Crystal record: LaPtGe2As (I4mm)

This crystal was derived from LaPtGe2Si (I4mm) by replacing Si by As.

How was it computed?
Our DFT code relaxed the cell in r2SCAN, with our DFT code's soft PAW datasets, plane waves to 500 eV, Gaussian smearing of 0.1 eV. A copy was also relaxed with the hybrid HSE06 (our DFT code), PBEsol (our DFT code) and the machine-learned potential SevenNet-l3i5.

Computing times, on virtual CPUs of a shared AMD EPYC server
Method | k-points | One run
r2SCAN (our DFT code) | 9×9×9 | 70 s on 1 CPU
PBEsol (our DFT code) | 9×9×9 | 38 s on 1 CPU
r2SCAN+SOC (our DFT code) | 9×9×9 | 2 min on 1 CPU
OFR2 (VASP) | 9×9×9 | not given
HSE06 (our DFT code) | 7×7×7 | 51 s on 4 CPUs
SevenNet-l3i5 | n/a | under 1 s on 1 CPU
One run is the wall time to compute the 5-atom cell from scratch, at fixed geometry with those k-points, plus any analysis of its bands, orbitals and charges, which differs between methods.

HSE06 tends to make a metal's bands too wide and its moments too large, so a GGA is often nearer to measurement. The density of states is a broadened average over interpolated bands, and can be 20% or more from the value at the Fermi level itself.

Where are the atoms?
The crystal is tetragonal (I4mm). Its primitive cell in POSCAR format:
LaPtGe2As
1.0
-4.6291 0 0
0 4.6291 0
2.3146 -2.3146 -4.7911
As Ge La Pt
1 2 1 1
Direct
0.3944 0.3944 0.7888
0.7603 0.2603 0.5205
0.2603 0.7603 0.5205
0.0017 0.0017 0.0035
0.6584 0.6584 0.3167

What does the calculation predict?
Property | r2SCAN | HSE06 | PBEsol | SevenNet-l3i5
Formation energy (eV/atom) | −0.778 | −0.814 | −0.769 | −0.745
Volume per atom (Å³) | 20.53 | 20.35 | 20.04 | 21.37
Bulk modulus (GPa) | n/a | 104 | 105 | n/a
Density of states at E_F (states/eV per atom) | 0.30 | 0.29 | 0.33 | n/a
Shear modulus (GPa) | n/a | n/a | 36 | n/a
Debye temperature from elasticity (K) | n/a | n/a | 243 | n/a
Highest phonon at Γ (cm⁻¹) | 219 | n/a | 226 | 245

It has no band gap in r2SCAN. It has none in HSE06 either.

What is known of its stability?
At 0 K, r2SCAN finds no imaginary vibration at the zone centre, though SevenNet-l3i5 finds it unstable against strain.